Relaxed structures: YOs2

The amount of Sc in YOs2 was varied, by putting it in place of one Y atom in cells of 36 and 12 atoms. In each cell the atoms and the lattice relaxed.

YOs2 (P63/mmc), relaxed in r2SCAN (VASP):
{"group": "P6_3/mmc", "cell": {"a": 5.267, "c": 8.931}, "sites": [["Os", "2a", 0, 0, 0], ["Os", "6h", 0.1711, 0.3423, 0.75], ["Y", "4f", "1/3", "2/3", 0.0657]]}

Sc substituting for Y in YOs2 (P63/mmc), 8.33% Sc, relaxed in r2SCAN (VASP):
{"group": "P31m", "cell": {"a": 9.115, "c": 8.893}, "sites": [["Os", "3c", 0, 0.1616, 0.2527], ["Os", "3c", 0, 0.3267, 0.5002], ["Os", "3c", 0, 0.333, 0.9999], ["Os", "3c", 0, 0.5055, 0.7495], ["Os", "6d", 0.1609, 0.8305, 0.7484], ["Os", "6d", 0.1714, 0.5047, 0.2498], ["Sc", "1a", 0, 0, 0.5689], ["Y", "1a", 0, 0, 0.9338], ["Y", "2b", "1/3", "2/3", 0.5656], ["Y", "2b", "1/3", "2/3", 0.9333], ["Y", "3c", 0, 0.6672, 0.0658], ["Y", "3c", 0, 0.6678, 0.4351]]}

Sc substituting for Y in YOs2 (P63/mmc), 8.33% Sc, relaxed in PBEsol (Quantum ESPRESSO):
{"group": "P31m", "cell": {"a": 9.083, "c": 8.778}, "sites": [["Os", "3c", 0, 0.1616, 0.2525], ["Os", "3c", 0, 0.3274, 0.5002], ["Os", "3c", 0, 0.3333, 0.9999], ["Os", "3c", 0, 0.5052, 0.7497], ["Os", "6d", 0.161, 0.8304, 0.7485], ["Os", "6d", 0.1712, 0.5046, 0.2499], ["Sc", "1a", 0, 0, 0.5681], ["Y", "1a", 0, 0, 0.9339], ["Y", "2b", "1/3", "2/3", 0.5652], ["Y", "2b", "1/3", "2/3", 0.9339], ["Y", "3c", 0, 0.6673, 0.0654], ["Y", "3c", 0, 0.6679, 0.4354]]}

Sc substituting for Y in YOs2 (P63/mmc), 25% Sc, relaxed in r2SCAN (VASP):
12
Lattice="5.2414 0 0 -2.6207 4.5392 0 0 0 8.8539" pbc="T T T"
Os 0 0 0.002
Y 0 3.026 0.6
Os 1.347 0.778 2.245
Os 3.894 0.778 2.245
Os 2.621 2.983 2.245
Sc 0 3.026 3.823
Os 0 0 4.421
Y 2.621 1.513 4.987
Os 0 1.559 6.619
Os -1.27 3.76 6.619
Os 1.27 3.76 6.619
Y 2.621 1.513 8.272

Sc substituting for Y in YOs2 (P63/mmc), 25% Sc, relaxed in PBEsol (Quantum ESPRESSO):
12
Lattice="5.2224 0 0 -2.6112 4.5228 0 0 0 8.7437" pbc="T T T"
Os 0 0 0.001
Y 0 3.015 0.59
Os 1.341 0.774 2.215
Os 3.881 0.774 2.215
Os 2.611 2.974 2.215
Sc 0 3.015 3.78
Os 0 0 4.367
Y 2.611 1.508 4.924
Os 0 1.553 6.537
Os -1.267 3.746 6.537
Os 1.267 3.746 6.537
Y 2.611 1.508 8.173
